Relaxed structures from a DFT study of C on Ta's site in LiTaO3 (R3c)

They can include metastable forms and reference structures, such as a clean host or a free molecule. Learned potentials proposed many of the starting structures, and made any amorphous part.

A periodic cell (CLi16O48Ta15, net moment 1 μB), relaxed in HSE06:
80
Lattice="5.1374 -8.8982 0 -5.1374 -8.8982 0 -5.1374 -2.9661 -9.201" pbc="T T T"
Li -5.154 -11.852 -9.192
Li 0.001 -11.831 -8.676
Ta -5.184 -6.072 -8.583
Ta -5.132 -14.82 -8.48
Ta -2.542 -10.459 -8.479
Ta -7.763 -10.353 -8.471
O -4.249 -4.479 -7.795
O -1.658 -11.766 -7.653
O -4.191 -19.342 -7.636
O -7.031 -8.777 -7.56
O -4.095 -16.1 -7.506
O -6.755 -15.073 -7.51
O -1.559 -14.967 -7.471
O -4.519 -13.298 -7.509
O -6.712 -11.662 -7.505
O -4.238 -10.588 -7.54
O -1.945 -8.871 -7.525
O -4.146 -7.303 -7.547
Li -7.677 -13.34 -6.886
Li -2.5 -13.279 -6.888
Li -0.019 -8.983 -6.939
Li -5.139 -8.926 -6.896
Ta -2.539 -16.332 -6.202
Ta -5.15 -11.824 -6.231
Ta -2.583 -7.462 -6.232
O -3.074 -14.719 -5.255
O -6.248 -13.105 -5.261
O -0.934 -7.772 -5.261
O -3.191 -5.881 -5.268
O -3.56 -17.614 -5.222
O -3.508 -12.081 -5.228
O -5.769 -10.316 -5.228
O -3.57 -8.74 -5.22
O -6.053 -7.621 -5.216
O -0.75 -12.901 -5.088
O 1.273 -11.975 -5.098
C -0.001 -11.852 -5.095
O -0.542 -10.678 -5.06
Li -5.144 -14.819 -4.656
Li -2.564 -10.426 -4.613
Li 2.552 -10.396 -4.598
Li -5.118 -5.901 -4.593
Ta -2.622 -13.315 -3.863
Ta -5.136 -8.895 -3.882
Ta 0.036 -8.892 -3.875
Ta -2.571 -4.517 -3.878
O -1.548 -14.614 -2.96
O -4.236 -13.535 -2.959
O -1.616 -9.134 -2.953
O 0.658 -7.359 -2.978
O -1.562 -5.786 -2.972
O -1.989 -2.921 -2.987
O -1.637 -18.015 -2.931
O 0.935 -13.568 -2.922
O -1.956 -11.817 -2.886
O -4.132 -10.203 -2.914
O 0.995 -10.202 -2.903
O -4.502 -7.363 -2.938
Li -2.524 -16.304 -2.257
Li -0.053 -2.936 -2.347
Li -0.003 -11.883 -2.188
Li -2.578 -7.427 -2.243
Ta 0.004 -14.845 -1.59
Ta -2.572 -10.354 -1.579
Ta 2.571 -10.372 -1.591
Ta 0.033 -5.996 -1.589
O -1.033 -16.11 -0.651
O -3.147 -8.815 -0.651
O 1.899 -8.83 -0.696
O -0.959 -7.26 -0.674
O -3.458 -6.122 -0.696
O 1.645 -6.102 -0.682
O -0.68 -4.432 -0.681
O -0.949 -1.774 -0.657
O -0.602 -13.299 -0.622
O -3.565 -11.685 -0.598
O 1.557 -11.682 -0.624
O -0.938 -10.594 -0.606
Li 2.507 -13.37 -0.053
Li -2.519 -13.383 -0.002

A periodic cell (CLi16O48Ta15, charge +3), relaxed in DD-RSH-CAM:
80
Lattice="5.1374 -8.8982 0 -5.1374 -8.8982 0 -5.1374 -2.9661 -9.201" pbc="T T T"
Li -2.648 -16.325 -9.175
Li -7.691 -16.106 -9.198
Li -5.107 -11.952 -9.151
Ta -2.739 -10.136 -8.715
Ta -7.622 -10.424 -8.595
Ta -5.149 -14.854 -8.455
Ta -5.192 -5.954 -8.549
O 0.1 -11.935 -7.872
O -4.194 -19.786 -7.578
O -6.635 -11.672 -7.565
O -4.426 -4.27 -7.619
O -4.139 -16.13 -7.474
O -6.773 -15.086 -7.489
O -1.623 -15.054 -7.496
O -4.555 -13.337 -7.464
O -4.151 -10.628 -7.519
O -7.187 -8.901 -7.506
O -1.955 -8.945 -7.46
O -4.115 -7.139 -7.514
Li -7.676 -13.309 -6.957
Li -0.024 -9.068 -6.915
Li -2.726 -13.54 -6.806
Li -5.159 -8.889 -6.822
Ta -2.577 -16.364 -6.192
Ta -5.135 -11.834 -6.205
Ta -2.584 -7.425 -6.179
O -3.616 -17.616 -5.182
O -3.092 -14.743 -5.239
O -6.294 -13.061 -5.244
O -3.494 -12.127 -5.24
O -5.759 -10.325 -5.232
O -3.614 -8.697 -5.217
O -6.097 -7.66 -5.216
O -0.954 -7.739 -5.207
O -3.174 -5.88 -5.196
O -0.767 -12.891 -5.012
C -0.031 -11.854 -4.992
O -0.544 -10.69 -4.999
Li -5.159 -14.803 -4.943
O 1.24 -11.979 -4.936
Li -2.579 -10.401 -4.625
Li 2.541 -10.352 -4.605
Li -5.139 -5.923 -4.649
Ta -5.152 -8.91 -3.886
Ta -2.627 -4.443 -3.875
Ta -2.628 -13.328 -3.842
Ta 0.019 -8.844 -3.817
O -1.634 -18.035 -2.887
O -1.578 -14.619 -2.934
O 0.93 -13.594 -2.851
O -4.253 -13.536 -2.918
O -1.982 -11.827 -2.877
O -4.139 -10.178 -2.901
O -1.631 -9.142 -2.946
O -4.58 -7.39 -2.873
O 0.637 -7.344 -2.871
O -1.627 -5.755 -2.896
O -2.003 -2.921 -2.912
O 0.998 -10.131 -2.805
Li -2.505 -16.314 -2.634
Li -2.671 -7.503 -2.404
Li -5.166 -11.769 -2.341
Li -0.016 -11.862 -2.142
Ta -0.128 -5.868 -1.688
Ta -0.011 -14.81 -1.572
Ta -2.552 -10.404 -1.591
Ta 2.537 -10.389 -1.561
Li -5.152 -8.875 -0.66
O -3.16 -8.812 -0.701
O -1.07 -16.108 -0.594
O -0.643 -13.293 -0.599
O -3.612 -11.659 -0.632
O 1.541 -11.68 -0.58
O -0.952 -10.624 -0.588
O -0.974 -7.222 -0.624
O -3.548 -6.168 -0.577
O 1.565 -5.969 -0.604
O -0.667 -4.393 -0.608
O -0.936 -1.71 -0.617
O 2.019 -8.865 -0.481

A periodic cell (CLi16O48Ta15, charge +2, net moment 1 μB), relaxed in DD-RSH-CAM:
80
Lattice="5.1374 -8.8982 0 -5.1374 -8.8982 0 -5.1374 -2.9661 -9.201" pbc="T T T"
Li -7.707 -16.19 -9.176
Li -5.039 -11.975 -9.168
Li -2.58 -16.286 -9.141
Ta -2.648 -10.181 -8.675
Ta -7.62 -10.408 -8.631
Ta -5.176 -14.871 -8.466
Ta -5.088 -5.886 -8.418
O -0.321 -11.163 -8.009
O -4.482 -19.318 -7.638
O -4.154 -16.102 -7.456
O -6.784 -15.108 -7.495
O -1.641 -15.098 -7.492
O -4.589 -13.317 -7.5
O -6.742 -11.637 -7.497
O -4.125 -10.657 -7.533
O -7.2 -8.904 -7.519
O -1.926 -8.914 -7.487
O -4.116 -7.334 -7.512
O -4.383 -4.581 -7.502
Li -2.63 -4.438 -6.954
Li -2.748 -13.587 -6.865
Li -5.139 -8.917 -6.867
Li -0.045 -8.8 -6.793
Ta -2.545 -16.356 -6.203
Ta -5.145 -11.839 -6.215
Ta -2.628 -7.449 -6.192
O -3.099 -14.734 -5.254
O -3.501 -12.12 -5.251
O -3.612 -17.614 -5.189
O -6.263 -13.086 -5.24
O -5.75 -10.327 -5.241
O -3.582 -8.744 -5.188
O -0.955 -7.783 -5.219
O -6.084 -7.669 -5.212
O -3.171 -5.905 -5.193
O -0.749 -12.889 -5.031
O 1.268 -11.982 -4.985
C -0.005 -11.859 -5.006
O -0.525 -10.699 -4.973
Li -5.159 -14.861 -4.848
Li -5.142 -5.893 -4.707
Li -2.552 -10.404 -4.586
Li 2.539 -10.352 -4.59
Ta -2.626 -13.324 -3.871
Ta -5.145 -8.92 -3.882
Ta -2.583 -4.472 -3.881
Ta 0.04 -8.859 -3.81
O -1.534 -14.594 -3.014
O -1.613 -18.055 -2.881
O -4.224 -13.568 -2.913
O 0.947 -13.562 -2.886
O -1.993 -11.82 -2.891
O -4.142 -10.183 -2.876
O -1.621 -9.148 -2.914
O -4.542 -7.386 -2.914
O 0.662 -7.379 -2.878
O -1.591 -5.792 -2.937
O -1.98 -2.944 -2.924
O 1.022 -10.15 -2.799
Li -2.441 -16.298 -2.503
Li -2.638 -7.504 -2.473
Li 0 -11.832 -2.159
Li -0.021 -2.902 -2.208
Ta 0.01 -14.788 -1.635
Ta -2.567 -10.423 -1.579
Ta -0.096 -5.857 -1.649
Ta 2.572 -10.431 -1.549
O -1.158 -16.059 -0.812
O -0.636 -13.293 -0.623
O -3.589 -11.721 -0.646
O 1.543 -11.695 -0.579
O -0.954 -10.617 -0.591
Li -5.155 -8.957 -0.567
O -3.212 -8.859 -0.62
O -0.994 -7.263 -0.611
O -3.546 -6.175 -0.623
O 1.573 -6.067 -0.579
O -0.697 -4.461 -0.649
O -0.912 -1.78 -0.631
O 2.093 -8.93 -0.423

A periodic cell (CLi16O48Ta15, charge +1), relaxed in DD-RSH-CAM:
80
Lattice="5.1374 -8.8982 0 -5.1374 -8.8982 0 -5.1374 -2.9661 -9.201" pbc="T T T"
Li -2.677 -16.375 -9.155
Li -5.175 -11.899 -9.181
Li -2.558 -7.424 -9.176
Li -0.177 -11.938 -8.865
Ta -5.141 -14.836 -8.47
Ta -2.652 -10.384 -8.519
Ta -5.199 -6.006 -8.505
Ta -7.747 -10.436 -8.403
O -1.752 -11.714 -7.791
O -4.117 -16.103 -7.473
O -6.756 -15.071 -7.498
O -4.532 -13.288 -7.524
O -6.681 -11.689 -7.489
O -4.278 -10.58 -7.514
O -7.145 -8.864 -7.487
O -1.993 -8.837 -7.545
O -4.156 -7.235 -7.491
O -1.598 -14.989 -7.421
O -4.495 -4.36 -7.415
O -4.122 -19.668 -7.174
Li -2.502 -13.219 -6.997
Li -0.101 -8.971 -6.871
Li -2.551 -4.477 -6.851
Li -5.177 -8.924 -6.845
O -0.01 -12.674 -6.31
Ta -2.553 -16.296 -6.155
Ta -5.11 -11.87 -6.195
Ta -2.592 -7.454 -6.208
C 0.664 -11.434 -5.957
O -0.22 -10.66 -5.29
O -0.95 -7.815 -5.262
O -3.377 -2.897 -5.269
O -3.132 -14.741 -5.166
O -6.133 -13.147 -5.202
O -3.414 -12.141 -5.247
O -5.688 -10.353 -5.186
O -3.574 -8.711 -5.186
O -6.062 -7.655 -5.207
O -3.129 -5.855 -5.249
O -3.535 -17.543 -5.123
Li -2.438 -10.51 -4.699
Li -0.127 -6.041 -4.686
Li -7.594 -10.305 -4.502
Li -4.982 -6.072 -4.509
Ta 0.046 -8.951 -3.882
Ta -5.128 -8.922 -3.857
Ta -2.584 -4.407 -3.898
Ta -2.809 -13.358 -3.758
O -1.572 -14.564 -2.986
O 0.903 -13.559 -2.997
O -1.623 -9.233 -2.984
O -1.628 -18.049 -2.921
O -2.008 -11.853 -2.921
O 1.006 -10.217 -2.873
O 0.504 -7.377 -2.928
O -4.524 -7.347 -2.928
O -1.641 -5.715 -2.898
O -1.974 -2.914 -2.899
O -4.36 -13.498 -2.839
O -4.157 -10.193 -2.844
Li -0.047 -11.888 -2.325
Li -2.622 -7.455 -2.345
Li 2.552 -7.439 -2.273
Li -0.114 -2.856 -2.251
Ta -0.036 -14.829 -1.588
Ta -2.588 -10.379 -1.558
Ta 2.53 -10.367 -1.545
Ta -0.114 -5.986 -1.54
O -1.133 -16.052 -0.711
O 1.838 -8.802 -0.736
O 1.533 -6.093 -0.69
O -0.599 -13.276 -0.635
O 1.563 -11.678 -0.575
O -0.963 -10.618 -0.604
O -3.182 -8.863 -0.565
O -1.096 -7.244 -0.559
O -0.962 -1.736 -0.587
O -3.606 -11.648 -0.535
O -3.629 -6.22 -0.496
O -0.708 -4.435 -0.525

A periodic cell (CLi16O48Ta15, charge -1), relaxed in DD-RSH-CAM:
80
Lattice="5.1374 -8.8982 0 -5.1374 -8.8982 0 -5.1374 -2.9661 -9.201" pbc="T T T"
Ta -5.14 -14.83 -8.482
Li -0.004 -11.863 -8.499
Ta -7.761 -10.362 -8.496
Ta -2.565 -10.443 -8.493
Ta -5.087 -5.897 -8.496
O -4.19 -19.325 -7.662
O -1.717 -11.76 -7.658
O -4.366 -4.503 -7.664
O -7.04 -8.811 -7.552
O -4.107 -16.097 -7.508
O -6.752 -15.084 -7.514
O -1.595 -15.05 -7.514
O -4.549 -13.297 -7.517
O -6.719 -11.653 -7.502
O -4.256 -10.589 -7.549
O -1.958 -8.884 -7.515
O -4.112 -7.29 -7.547
Li -2.479 -13.315 -6.928
Li -0.01 -8.986 -6.932
Li -5.136 -8.902 -6.948
Li -2.643 -4.4 -6.928
Ta -2.518 -16.321 -6.242
Ta -5.157 -11.826 -6.239
Ta -2.595 -7.458 -6.24
O -3.04 -14.715 -5.27
O -6.263 -13.082 -5.259
O -0.946 -7.789 -5.265
O -3.578 -17.595 -5.24
O -3.521 -12.097 -5.236
O -5.758 -10.322 -5.227
O -3.584 -8.725 -5.222
O -6.059 -7.639 -5.221
O -3.166 -5.89 -5.245
C 0.004 -11.863 -5.062
O -0.735 -12.9 -5.048
O 1.272 -11.985 -5.048
O -0.523 -10.703 -5.048
Li -5.14 -14.832 -4.626
Li -2.557 -10.426 -4.605
Li 2.531 -10.371 -4.608
Li -5.103 -5.903 -4.609
Ta -2.62 -13.324 -3.875
Ta -5.139 -8.899 -3.889
Ta 0.049 -8.866 -3.874
Ta -2.565 -4.51 -3.872
O -1.54 -14.6 -2.956
O -4.225 -13.566 -2.979
O -1.6 -9.158 -2.964
O 0.641 -7.352 -2.982
O -1.549 -5.777 -2.976
O -1.992 -2.926 -2.968
O -1.624 -18.027 -2.931
O 0.947 -13.585 -2.915
O -1.961 -11.815 -2.92
O -4.12 -10.187 -2.929
O 1.022 -10.184 -2.914
O -4.523 -7.368 -2.936
Li -2.557 -7.448 -2.257
Li 2.589 -7.394 -2.252
Li -0.03 -2.961 -2.258
Li 0.001 -11.869 -2.187
Ta 0.01 -14.849 -1.59
Ta -2.579 -10.385 -1.593
Ta 2.576 -10.373 -1.591
Ta 0.002 -5.935 -1.556
O -3.576 -11.739 -0.706
O -3.107 -8.838 -0.655
O 1.905 -8.824 -0.71
O -0.972 -7.253 -0.68
O -3.455 -6.128 -0.703
O 1.636 -6.117 -0.685
O -0.653 -4.424 -0.688
O -0.958 -1.776 -0.65
O -1.054 -16.076 -0.647
O -0.59 -13.299 -0.627
O 1.547 -11.662 -0.622
O -0.945 -10.627 -0.623
Li -2.552 -13.385 -0.041
Li -0.03 -8.892 -0.041
Li -2.537 -4.423 -0.038

A periodic cell (CLi16O48Ta15, net moment 1 μB), relaxed in DD-RSH-CAM:
80
Lattice="5.1374 -8.8982 0 -5.1374 -8.8982 0 -5.1374 -2.9661 -9.201" pbc="T T T"
Li -0.003 -11.821 -8.656
Ta -5.179 -6.073 -8.594
Ta -5.128 -14.821 -8.483
Ta -2.554 -10.453 -8.487
Ta -7.759 -10.349 -8.476
O -4.266 -4.474 -7.783
O -1.668 -11.755 -7.665
O -4.186 -19.334 -7.648
O -7.043 -8.779 -7.558
O -4.135 -7.288 -7.55
O -4.081 -16.082 -7.508
O -6.744 -15.092 -7.509
O -1.541 -14.986 -7.47
O -4.543 -13.297 -7.509
O -6.709 -11.648 -7.5
O -4.238 -10.6 -7.539
O -1.965 -8.874 -7.521
Li -0.022 -8.986 -6.954
Li -7.673 -13.344 -6.896
Li -2.494 -13.28 -6.907
Li -5.14 -8.924 -6.905
Ta -2.534 -16.332 -6.207
Ta -5.151 -11.822 -6.23
Ta -2.584 -7.466 -6.232
O -3.049 -14.719 -5.256
O -6.264 -13.088 -5.265
O -0.947 -7.789 -5.26
O -3.17 -5.881 -5.263
O -3.572 -17.593 -5.221
O -3.513 -12.097 -5.228
O -5.751 -10.318 -5.224
O -3.582 -8.722 -5.218
O -6.063 -7.639 -5.212
O -0.75 -12.887 -5.063
O 1.263 -11.981 -5.069
C 0 -11.853 -5.066
O -0.529 -10.686 -5.034
Li -5.143 -14.817 -4.666
Li -2.57 -10.428 -4.615
Li 2.552 -10.387 -4.601
Li -5.112 -5.909 -4.594
Ta -2.622 -13.317 -3.859
Ta -5.136 -8.896 -3.881
Ta 0.033 -8.892 -3.87
Ta -2.57 -4.513 -3.87
O -1.54 -14.6 -2.955
O -4.229 -13.548 -2.963
O 0.642 -7.355 -2.974
O -1.553 -5.772 -2.972
O -2.002 -2.923 -2.981
O -1.624 -18.032 -2.926
O 0.943 -13.584 -2.919
O -1.973 -11.818 -2.886
O -4.121 -10.186 -2.914
O 1.008 -10.185 -2.904
O -1.602 -9.145 -2.947
O -4.522 -7.365 -2.934
Li -5.19 -11.829 -2.367
Li -2.518 -16.308 -2.262
Li -0.002 -11.882 -2.186
Li -2.582 -7.429 -2.247
Ta 0.005 -14.843 -1.59
Ta -2.572 -10.361 -1.581
Ta 2.57 -10.375 -1.592
Ta 0.03 -5.995 -1.593
O 1.91 -8.829 -0.7
O -0.964 -7.25 -0.676
O -3.461 -6.134 -0.701
O 1.633 -6.112 -0.684
O -0.661 -4.431 -0.67
O -0.96 -1.794 -0.659
O -1.046 -16.089 -0.648
O -0.582 -13.299 -0.62
O -3.574 -11.681 -0.617
O 1.549 -11.669 -0.623
O -0.948 -10.614 -0.607
O -3.121 -8.821 -0.645
Li 2.5 -13.374 -0.068
Li -2.512 -13.387 -0.015
Li -0.023 -8.89 -0.003

A periodic cell (CLi16O48Ta15, charge +2, atomic moments summing to 0.9 μB), relaxed in r2SCAN:
80
Lattice="5.1374 -8.8982 0 -5.1374 -8.8982 0 -5.1374 -2.9661 -9.201" pbc="T T T"
Li -2.646 -16.366 -9.15
Li -7.68 -16.186 -9.162
Li -5.14 -11.881 -9.123
Ta -2.566 -10.303 -8.615
Ta -5.273 -6.052 -8.647
Ta -5.094 -14.845 -8.465
Ta -7.779 -10.372 -8.413
O -0.358 -12.572 -8.019
O -1.543 -12.062 -7.651
O -4.153 -19.333 -7.493
O -4.097 -16.15 -7.488
O -6.748 -15.075 -7.498
O -1.631 -14.986 -7.483
O -4.487 -13.336 -7.467
O -6.666 -11.698 -7.498
O -4.101 -10.657 -7.508
O -1.922 -8.907 -7.494
O -6.986 -8.802 -7.519
O -4.14 -7.161 -7.527
Li 0.016 -8.954 -6.913
Li -5.107 -8.897 -6.867
Li -7.501 -13.364 -6.85
Li -2.63 -13.429 -6.757
Ta -2.514 -16.353 -6.191
Ta -5.12 -11.838 -6.201
Ta -2.594 -7.43 -6.211
O -3.213 -5.859 -5.26
O -3.562 -17.625 -5.193
O -3.091 -14.737 -5.21
O -6.223 -13.148 -5.247
O -3.478 -12.096 -5.19
O -5.761 -10.328 -5.224
O -3.577 -8.749 -5.243
O -0.934 -7.734 -5.234
O -6.028 -7.603 -5.197
O 1.285 -11.991 -5.086
C -0.008 -11.872 -5.066
O -0.751 -12.933 -5.033
O -0.562 -10.692 -5.043
Li -5.105 -14.835 -4.798
Li -7.733 -10.416 -4.699
Li 0.001 -14.8 -4.577
Li -2.571 -10.413 -4.579
Ta -5.123 -8.896 -3.883
Ta 0.026 -8.892 -3.887
Ta -2.571 -4.514 -3.875
Ta -2.623 -13.335 -3.814
O -1.986 -2.913 -3.038
O -1.633 -18.013 -2.921
O -1.544 -14.646 -2.921
O 0.935 -13.568 -2.889
O -4.23 -13.505 -2.867
O -4.115 -10.191 -2.88
O 0.968 -10.231 -2.893
O -1.617 -9.116 -2.938
O -4.486 -7.383 -2.891
O 0.698 -7.376 -2.931
O -1.562 -5.795 -2.912
O -1.95 -11.831 -2.815
Li -5.215 -11.779 -2.478
Li -2.477 -16.317 -2.432
Li -0.024 -11.881 -2.16
Li -2.594 -7.453 -2.206
Ta 0.038 -14.809 -1.577
Ta -2.519 -10.354 -1.556
Ta 2.512 -10.403 -1.643
Ta -0.015 -6.035 -1.627
O -0.91 -1.838 -0.832
O -0.979 -16.179 -0.627
O -0.64 -13.307 -0.597
O 1.575 -11.735 -0.619
O -0.888 -10.583 -0.587
Li -5.071 -8.903 -0.585
O 1.962 -8.88 -0.617
O -3.147 -8.786 -0.646
O -0.914 -7.284 -0.629
O -3.451 -6.125 -0.641
O 1.669 -6.106 -0.602
O -0.687 -4.473 -0.586
O -3.565 -11.525 -0.407
